Relaxed structures: MgCdHg3Te5

In MgCdHg3Te5, one Te atom in 15 (next to 3 Cd and 1 Hg) was replaced by P or As. All runs used one cell of 30 atoms, in which the atoms and the lattice relaxed.

MgCdHg3Te5 (Cm), relaxed in r2SCAN (our DFT code):
{"group": "Cm", "cell": {"a": 8.03, "b": 4.637, "c": 19.035, "beta": 98.12}, "sites": [["Cd", "2a", 0.2004, 0, 0.6013], ["Hg", "2a", 0.1007, 0.5, 0.8016], ["Hg", "2a", 0.2993, 0.5, 0.3995], ["Hg", "2a", 0.4, 0, 0.1979], ["Mg", "2a", 0, 0, 0.0015], ["Te", "2a", 0.0503, 0.5, 0.6506], ["Te", "2a", 0.1497, 0, 0.4503], ["Te", "2a", 0.2503, 0.5, 0.2487], ["Te", "2a", 0.3482, 0, 0.046], ["Te", "2a", 0.451, 0.5, 0.8525]]}

MgCdHg3Te5 (Cm), relaxed in PBEsol (our DFT code):
{"group": "Cm", "cell": {"a": 7.966, "b": 4.601, "c": 18.872, "beta": 98.13}, "sites": [["Cd", "2a", 0.2004, 0, 0.6011], ["Hg", "2a", 0.1005, 0.5, 0.8013], ["Hg", "2a", 0.2995, 0.5, 0.3999], ["Hg", "2a", 0.3998, 0, 0.1984], ["Mg", "2a", 0.4999, 0.5, 0.001], ["Te", "2a", 0.0503, 0.5, 0.6503], ["Te", "2a", 0.1499, 0, 0.4504], ["Te", "2a", 0.2503, 0.5, 0.2493], ["Te", "2a", 0.3486, 0, 0.0469], ["Te", "2a", 0.4506, 0.5, 0.8514]]}

MgCdHg3Te5 (Cm), relaxed in HSE06 (VASP):
{"group": "Cm", "cell": {"a": 8.031, "b": 4.635, "c": 19.015, "beta": 98.11}, "sites": [["Cd", "2a", 0.2004, 0, 0.601], ["Hg", "2a", 0.1007, 0.5, 0.8019], ["Hg", "2a", 0.2999, 0.5, 0.3993], ["Hg", "2a", 0.3993, 0, 0.198], ["Mg", "2a", 0.0004, 0, 0.0014], ["Te", "2a", 0.0504, 0.5, 0.6511], ["Te", "2a", 0.15, 0, 0.4497], ["Te", "2a", 0.2494, 0.5, 0.2485], ["Te", "2a", 0.3487, 0, 0.0465], ["Te", "2a", 0.4508, 0.5, 0.8525]]}

P substituting for Te (next to 3 Cd and 1 Hg) in MgCdHg3Te5 (Cm), 1 in 15, relaxed in r2SCAN (our DFT code):
30
Lattice="-6.8956 -3.9812 -0.0378 0.001 -7.964 -0.0189 2.3755 1.3715 18.7027" pbc="T T T"
Te -4.583 -5.292 0.824
Te 0.03 -5.292 0.842
Te -2.277 -1.324 0.842
Hg -4.585 -5.299 3.665
Hg 0.021 -5.298 3.685
Hg -2.284 -1.322 3.684
Te -2.288 -6.631 4.652
Te -4.586 -2.649 4.664
Te 0.01 -2.648 4.682
Hg -4.597 -10.584 7.492
Hg -2.239 -6.603 7.497
Hg 0.029 -2.672 7.53
Te -4.559 -7.942 8.464
Te -2.29 -3.963 8.481
Te 0.02 -0.003 8.499
Cd -4.747 -8.051 11.366
Cd 0.04 -7.719 11.379
Cd -2.066 -4.071 11.379
P 0.034 -5.29 12.045
Te -4.562 -5.288 12.1
Te -2.263 -1.308 12.119
Hg 0.069 -5.27 14.495
Hg -4.53 -5.267 14.931
Hg -2.229 -1.29 14.95
Te -4.599 -10.544 15.83
Te -2.176 -6.566 15.848
Te 0.063 -2.694 15.868
Mg -4.503 -10.554 18.619
Mg -2.185 -6.571 18.64
Mg 0.103 -2.606 18.657

P substituting for Te (next to 3 Cd and 1 Hg) in MgCdHg3Te5 (Cm), 1 in 15, relaxed in PBEsol (our DFT code):
30
Lattice="-6.8365 -3.9471 -0.0597 -0.0016 -7.8914 -0.0299 2.4005 1.3859 18.5602" pbc="T T T"
Te -4.546 -5.247 0.812
Te 0.025 -5.246 0.841
Te -2.259 -1.313 0.842
Hg -4.537 -5.247 3.629
Hg 0.028 -5.244 3.659
Hg -2.255 -1.305 3.658
Te -2.263 -6.567 4.614
Te -4.54 -2.622 4.623
Te 0.017 -2.62 4.653
Hg -4.532 -10.478 7.412
Hg -2.204 -6.533 7.431
Hg 0.052 -2.629 7.472
Te -4.502 -7.86 8.382
Te -2.25 -3.916 8.41
Te 0.041 0.011 8.44
Cd -4.674 -7.959 11.25
Cd 0.07 -7.63 11.271
Cd -2.017 -4.015 11.271
P 0.063 -5.224 11.941
Te -4.493 -5.223 11.969
Te -2.212 -1.278 11.999
Hg 0.105 -5.2 14.384
Hg -4.456 -5.201 14.779
Hg -2.175 -1.258 14.809
Te -4.529 -10.429 15.653
Te -2.123 -6.486 15.682
Te 0.096 -2.651 15.713
Mg -4.422 -10.434 18.435
Mg -2.124 -6.487 18.466
Mg 0.145 -2.556 18.494

P substituting for Te (next to 3 Cd and 1 Hg) in MgCdHg3Te5 (Cm), 1 in 15, relaxed in HSE06 (VASP):
30
Lattice="-6.8858 -3.9755 -0.0004 -0.001 -7.9494 -0.0002 2.296 1.3256 18.7511" pbc="T T T"
Te -4.596 -5.294 0.869
Te 0.01 -5.294 0.872
Te -2.293 -1.333 0.869
Hg -4.593 -5.298 3.702
Hg 0.004 -5.297 3.706
Hg -2.294 -1.328 3.702
Te -2.296 -6.625 4.691
Te -4.588 -2.65 4.7
Te 0.001 -2.647 4.7
Hg -4.61 -10.592 7.543
Hg -2.283 -6.617 7.533
Hg -0.003 -2.67 7.544
Te -4.586 -7.947 8.515
Te -2.304 -3.975 8.516
Te -0.004 -0.007 8.516
Cd -4.782 -8.06 11.424
Cd -0.001 -7.728 11.424
Cd -2.104 -4.086 11.424
P 0.001 -5.299 12.128
Te -4.59 -5.299 12.185
Te -2.294 -1.325 12.185
Hg -0.001 -5.3 14.583
Hg -4.592 -5.3 15.004
Hg -2.296 -1.326 15.004
Te -4.65 -10.566 15.936
Te -2.239 -6.592 15.935
Te 0 -2.717 15.936
Mg -2.283 -6.617 18.725
Mg 2.287 -6.616 18.726
Mg 0.003 -2.66 18.726

P substituting for Te (next to 3 Cd and 1 Hg) in MgCdHg3Te5 (Cm), 1 in 15, relaxed in BLYP+D3(BJ) (SIESTA):
30
Lattice="-6.8863 -3.9758 -0.0739 -0.0015 -7.949 -0.0369 2.4463 1.4124 18.5739" pbc="T T T"
Te -4.548 -5.257 0.742
Te 0.072 -5.257 0.732
Te -2.236 -1.309 0.779
Hg -4.576 -5.283 3.593
Hg 0.032 -5.28 3.566
Hg -2.273 -1.321 3.63
Te -4.587 -10.583 4.571
Te -2.269 -6.609 4.58
Te 0.016 -2.653 4.644
Hg -4.602 -10.535 7.423
Hg -2.186 -6.561 7.426
Hg 0.05 -2.69 7.497
Te -4.505 -7.899 8.396
Te -2.299 -3.933 8.425
Te 0.035 -0.024 8.462
Cd -4.676 -7.999 11.277
Cd 0.085 -7.697 11.296
Cd -2.035 -4.026 11.296
P 0.078 -5.254 11.835
Te -4.514 -5.252 12.003
Te -2.215 -1.282 12.04
Hg 0.11 -5.235 14.3
Hg -4.48 -5.229 14.867
Hg -2.178 -1.264 14.904
Te -4.595 -10.474 15.685
Te -2.09 -6.505 15.72
Te 0.107 -2.714 15.759
Mg -4.389 -10.477 18.432
Mg -2.051 -6.483 18.474
Mg 0.207 -2.535 18.506

As substituting for Te (next to 3 Cd and 1 Hg) in MgCdHg3Te5 (Cm), 1 in 15, relaxed in r2SCAN (our DFT code):
30
Lattice="-6.9155 -3.9927 -0.0401 0.0011 -7.9873 -0.0201 2.3868 1.378 18.7316" pbc="T T T"
Te -4.595 -5.309 0.829
Te 0.029 -5.308 0.84
Te -2.284 -1.325 0.849
Hg -4.596 -5.316 3.675
Hg 0.021 -5.313 3.684
Hg -2.291 -1.323 3.695
Te -4.6 -10.642 4.636
Te -2.292 -6.649 4.652
Te 0.011 -2.658 4.676
Hg -4.614 -10.611 7.483
Hg -2.243 -6.62 7.5
Hg 0.031 -2.685 7.523
Te -4.569 -7.963 8.453
Te -2.302 -3.97 8.465
Te 0.022 -0.009 8.485
Cd -4.693 -8.035 11.35
Cd 0.048 -7.812 11.356
Cd -2.13 -4.04 11.356
As 0.035 -5.305 12.034
Te -4.569 -5.301 12.141
Te -2.265 -1.307 12.161
Hg 0.076 -5.281 14.577
Hg -4.542 -5.282 14.982
Hg -2.234 -1.293 15.002
Te -4.599 -10.579 15.871
Te -2.186 -6.587 15.885
Te 0.067 -2.689 15.911
Mg -4.51 -10.585 18.661
Mg -2.187 -6.588 18.68
Mg 0.105 -2.608 18.701

As substituting for Te (next to 3 Cd and 1 Hg) in MgCdHg3Te5 (Cm), 1 in 15, relaxed in PBEsol (our DFT code):
30
Lattice="-6.86 -3.9606 -0.0571 0.0003 -7.9217 -0.0286 2.4028 1.3873 18.5696" pbc="T T T"
Te -4.558 -5.268 0.818
Te 0.025 -5.267 0.837
Te -2.268 -1.314 0.846
Hg -4.551 -5.268 3.642
Hg 0.027 -5.265 3.661
Hg -2.264 -1.307 3.67
Te -4.559 -10.552 4.584
Te -2.269 -6.591 4.61
Te 0.016 -2.633 4.641
Hg -4.55 -10.518 7.403
Hg -2.215 -6.56 7.43
Hg 0.05 -2.643 7.46
Te -4.52 -7.891 8.366
Te -2.263 -3.929 8.385
Te 0.039 0.004 8.413
Cd -4.63 -7.954 11.227
Cd 0.072 -7.733 11.237
Cd -2.087 -3.993 11.237
As 0.058 -5.248 11.931
Te -4.509 -5.243 11.998
Te -2.222 -1.283 12.027
Hg 0.104 -5.221 14.474
Hg -4.478 -5.223 14.814
Hg -2.189 -1.267 14.843
Te -4.534 -10.479 15.685
Te -2.146 -6.52 15.705
Te 0.091 -2.648 15.742
Mg -4.438 -10.48 18.468
Mg -2.137 -6.515 18.492
Mg 0.139 -2.564 18.525

As substituting for Te (next to 3 Cd and 1 Hg) in MgCdHg3Te5 (Cm), 1 in 15, relaxed in HSE06 (VASP):
30
Lattice="-6.9051 -3.9867 -0.0005 -0.0011 -7.9716 -0.0003 2.3024 1.3293 18.7849" pbc="T T T"
Te -4.607 -5.31 0.877
Te 0.008 -5.309 0.874
Te -2.299 -1.334 0.877
Hg -4.605 -5.313 3.713
Hg 0.003 -5.312 3.709
Hg -2.301 -1.331 3.714
Te -2.3 -6.642 4.69
Te -4.603 -2.657 4.696
Te 0.001 -2.657 4.696
Hg -4.627 -10.62 7.538
Hg -2.286 -6.634 7.532
Hg -0.003 -2.681 7.539
Te -4.595 -7.967 8.505
Te -2.315 -3.982 8.505
Te -0.003 -0.013 8.505
Cd -4.735 -8.047 11.4
Cd -0.001 -7.821 11.4
Cd -2.172 -4.062 11.4
As 0 -5.314 12.134
Te -4.603 -5.315 12.231
Te -2.301 -1.329 12.231
Hg 0 -5.314 14.679
Hg -4.604 -5.315 15.061
Hg -2.302 -1.329 15.061
Te -4.652 -10.602 15.985
Te -2.255 -6.616 15.984
Te 0 -2.712 15.986
Mg -2.291 -6.637 18.775
Mg 2.296 -6.637 18.777
Mg 0.002 -2.663 18.777

As substituting for Te (next to 3 Cd and 1 Hg) in MgCdHg3Te5 (Cm), 1 in 15, relaxed in BLYP+D3(BJ) (SIESTA):
30
Lattice="-6.8991 -3.9832 -0.0803 -0.0015 -7.9638 -0.0401 2.4631 1.4221 18.6123" pbc="T T T"
Te -4.564 -5.268 0.75
Te 0.074 -5.266 0.718
Te -2.245 -1.318 0.79
Hg 0.037 -5.287 3.549
Hg -4.58 -5.289 3.606
Hg -2.271 -1.321 3.646
Te -4.599 -10.597 4.561
Te -2.265 -6.616 4.575
Te 0.02 -2.664 4.641
Hg -4.637 -10.547 7.413
Hg -2.183 -6.569 7.423
Hg 0.044 -2.722 7.493
Te -4.507 -7.911 8.386
Te -2.328 -3.935 8.407
Te 0.027 -0.048 8.447
Cd -4.584 -7.956 11.272
Cd 0.107 -7.82 11.278
Cd -2.121 -3.96 11.278
As 0.082 -5.261 11.708
Te -2.207 -9.235 12.105
Te -4.504 -5.257 12.105
Hg 0.142 -5.227 14.269
Hg -4.469 -5.229 14.99
Hg -2.164 -1.255 15.03
Te -4.607 -10.47 15.727
Te -2.046 -6.49 15.757
Te 0.126 -2.735 15.807
Mg -4.393 -10.494 18.476
Mg -2.036 -6.484 18.515
Mg 0.212 -2.537 18.556
